Relaxed structures: WMo2Si6

One point defect at a time was put into WMo2Si6: Si vacancy (next to 2 Mo, 5 Si and 3 W); Mo vacancy; W vacancy. The perfect cell has 36 atoms. Its lattice was held, and the atoms relaxed.

A neutral Si vacancy (next to 2 Mo, 5 Si and 3 W) in WMo2Si6 (C222), 36-atom cell, relaxed in r2SCAN:
35
Lattice="-4.5847 0 6.5858 4.5847 0 6.5858 -4.5847 7.9359 0" pbc="T T T"
Mo -1.14 1.988 1.101
Mo -3.445 5.958 1.075
W -2.292 0.02 3.293
Si 0.139 1.39 3.278
Si -2.292 2.655 3.293
W -4.526 4.001 3.289
W -0.059 4.001 3.297
Si -2.292 5.271 3.293
Si -4.598 6.664 3.285
W -2.292 7.871 3.293
Si -1.093 0.655 5.464
Mo -3.445 1.988 5.485
Mo 1.14 1.969 5.538
Si -1.19 3.328 5.5
Si -3.427 4.588 5.541
Mo -5.738 5.962 5.478
Mo -1.139 5.958 5.511
Si -3.469 7.28 5.498
Mo -1.14 1.969 7.633
Si -5.742 4.588 7.63
Si -3.436 0.678 7.694
Si 1.093 0.655 7.708
Si 1.19 3.328 7.672
Si -1.186 4.589 7.713
Mo -3.431 5.962 7.693
Si -5.7 7.28 7.674
Si -1.111 7.302 7.681
Si -3.344 3.278 7.834
Si -0.139 1.39 9.893
Si -2.292 5.105 9.879
Si -4.571 6.664 9.887
Si -1.241 3.278 11.923
Si -3.399 4.589 12.045
Si -1.148 0.678 12.064
Si -3.473 7.302 12.077
